Ca2LaCuSe4 (Cmmm)

This crystal was derived from Ca2LaAgSe4 (P2/m) by rearranging the Ca and Ag atoms into a pattern of space group Cmmm, then replacing Ag by Cu.

Method
We optimised the atoms and lattice with plane-wave HSE06 in VASP, keeping the symmetry. We then ran r2SCAN+D3(BJ) (GPAW) on the result. For comparison we relaxed it with r2SCAN (VASP) and the machine-learned potential PET-OMAD-S.

Computing times, on virtual CPUs of a shared Intel Xeon server
Method | k-points | One run
HSE06 (VASP) | 2×2×4 | not given
r2SCAN (VASP) | 4×4×6 | not given
r2SCAN+D3(BJ) (GPAW) | 4×4×6 | 44 min on 2 CPUs
mTASK (VASP) | 4×4×6 | not given
HSE12s (VASP) | 2×2×3 | not given
PET-OMAD-S | n/a | under 1 s on 1 CPU
One run is the wall time to compute the 8-atom cell from scratch, at fixed geometry with those k-points, plus any analysis of its bands, orbitals and charges, which differs between methods. Semilocal runs correct the energies, forces and stresses of HSE06 (VASP) for a coarse k-mesh, and a single run's time leaves them out.

A machine-learned potential finds that this structure, once disturbed, distorts and gains at least 62 meV per atom. The HSE06 k-mesh is coarse, which can put its gap about 0.05 eV off.

Structure
Orthorhombic, Cmmm (No. 65), with a = 8.107 Å, b = 11.936 Å, c = 4.218 Å
Cu 2d (0, 0, 1/2)
Ca 4e (1/4, 1/4, 0)
Se 4g (0.234, 0, 0), 4j (0, 0.2494, 1/2)
La 2c (0, 1/2, 1/2)

Ca has 6 Se at 2.92 to 2.99 Å; La has 6 Se at 2.99 to 3.01 Å; Cu has 6 Se at 2.84 to 2.98 Å.

Stability
At 0 K, PET-OMAD-S finds it unstable, with imaginary vibration at the zone centre (down to 77i cm⁻¹).

Properties
Band gap (eV): HSE06 gives 2.16, r2SCAN gives 1.25, r2SCAN+D3(BJ) gives 1.34
Formation energy (eV/atom): HSE06 gives −1.762, r2SCAN gives −1.782, PET-OMAD-S gives −1.511
Volume per atom (Å³): HSE06 gives 25.51, r2SCAN gives 25.35, PET-OMAD-S gives 24.17
Bulk modulus (GPa): PET-OMAD-S gives 49

In HSE06 the gap is indirect.